ScPd5Si (P4/mmm)

ScPd5Si was derived from ScPt5Si (P4/mmm) by replacing Pt by Pd.

Method
Structure relaxed by r2SCAN in our DFT code. Relaxed separately: PBEsol (our DFT code) and the machine-learned potential PET-MAD-S 1.6.

Computing times, on virtual CPUs of a shared AMD EPYC server
Method | k-points | One run
r2SCAN (our DFT code) | 9×9×5 | 41 s on 1 CPU
PBEsol (our DFT code) | 9×9×5 | 22 s on 1 CPU
rSCAN (GPAW) | 9×9×5 | not given
MS-PBEl (VASP) | 9×9×5 | not given
HSE06 (our DFT code) | 7×7×4 | 45 s on 4 CPUs
HISS (our DFT code) | 7×7×4 | 53 s on 4 CPUs
PET-MAD-S 1.6 | n/a | under 1 s on 1 CPU
One run is the wall time to compute the 7-atom cell from scratch, at fixed geometry with those k-points, plus any analysis of its bands, orbitals and charges, which differs between methods.

The resistivity is only the part that phonons cause in a perfect, ordered crystal, by the Boltzmann equation with harmonic phonons and no thermal expansion. In tests, half of 74 compounds measured 1.1 to 2 times r2SCAN's value, or 1.2 to 2.1 times PBEsol's, in part from their defects. A quarter measured more, carbides often several times as much, and a few about a third less than was computed. The mean over directions is the inverse of the mean conductivity, and is near a polycrystal's value. The density of states is a broadened average over interpolated bands, and can be 20% or more from the value at the Fermi level itself.

Structure
data_ScPd5Si
_symmetry_space_group_name_H-M 'P4/mmm'
_symmetry_Int_Tables_number 123
_cell_length_a 3.949
_cell_length_b 3.949
_cell_length_c 6.939
_cell_angle_alpha 90
_cell_angle_beta 90
_cell_angle_gamma 90
loop_
_atom_site_label
_atom_site_fract_x
_atom_site_fract_y
_atom_site_fract_z
Si1 0.5 0.5 0.5
Sc1 0 0 0
Pd1 0.5 0.5 0
Pd2 0 0.5 0.2944

Stability
At 0 K, r2SCAN finds no imaginary vibration in a supercell of 126 atoms.

Properties
Formation energy (eV/atom): r2SCAN gives −0.854, PBEsol gives −0.853, PET-MAD-S 1.6 gives −0.802
Volume per atom (Å³): r2SCAN gives 15.46, PBEsol gives 15.16, PET-MAD-S 1.6 gives 15.51
Resistivity from phonons at 300 K (mean over directions), in μΩ cm: r2SCAN gives 6.8, PBEsol gives 6.8
Bulk modulus (GPa): PBEsol gives 178, PET-MAD-S 1.6 gives 136
Density of states at E_F (states/eV per atom): r2SCAN gives 0.17, PBEsol gives 0.18

It has no band gap in r2SCAN. It has none in HSE06 or HISS either.